Computed properties of CsLiPdH2 (I4mm)

This crystal was derived from CsKPdH2 (I4mm) by replacing K by Li.

How was it computed?
r2SCAN: meta-GGA DFT (our DFT code), gave the structure
HSE06: hybrid DFT (VASP), at the r2SCAN geometry
PBEsol: plane-wave DFT (our DFT code), relaxed for itself

Computing times, on virtual CPUs of a shared AMD EPYC server
Method | k-points | One run
r2SCAN (our DFT code) | 7×7×7 | 30 s on 1 CPU
PBEsol (our DFT code) | 7×7×7 | 22 s on 1 CPU
mBJ (VASP) | 7×7×7 | not given
HSE06 (VASP) | 4×4×4 | not given
HISS (our DFT code) | 4×4×4 | 31 s on 1 CPU
One run is the wall time to compute the 5-atom cell from scratch, at fixed geometry with those k-points, plus any analysis of its bands, orbitals and charges, which differs between methods.

The cell's proportions changed by 31% as it relaxed. A machine-learned potential finds that this structure, once disturbed, distorts and gains at least 81 meV per atom.

Where are the atoms?
Tetragonal, I4mm (No. 107), with a = 3.676 Å, c = 14.651 Å
H 2a (0, 0, 0.4482), 2a (0, 0, 0.2216)
Li 2a (0, 0, 0.7816)
Pd 2a (0, 0, 0.3336)
Cs 2a (0, 0, 0.0241)

Cs has 5 H at 2.83 to 2.89 Å.

What is known of its stability?
At 0 K, r2SCAN finds it unstable, with imaginary vibration at the zone centre (down to 124i cm⁻¹).

What does the calculation predict?
Property | Method and value
Band gap (eV) | r2SCAN gives 0.37, HSE06 gives 0.54, PBEsol gives 0.15
Formation energy (eV/atom) | r2SCAN gives −0.234, PBEsol gives −0.209
Volume per atom (Å³) | r2SCAN gives 19.80, PBEsol gives 18.81
Harmonic-mean electron mass (m_e) | r2SCAN gives 0.362
Harmonic-mean hole mass (m_e) | r2SCAN gives 0.32
Highest TO phonon at Γ (cm⁻¹) | r2SCAN gives 1844, PBEsol gives 1851

In r2SCAN the gap is indirect. mBJ in the program VASP disagrees on the harmonic-mean electron mass, giving 0.454 m_e.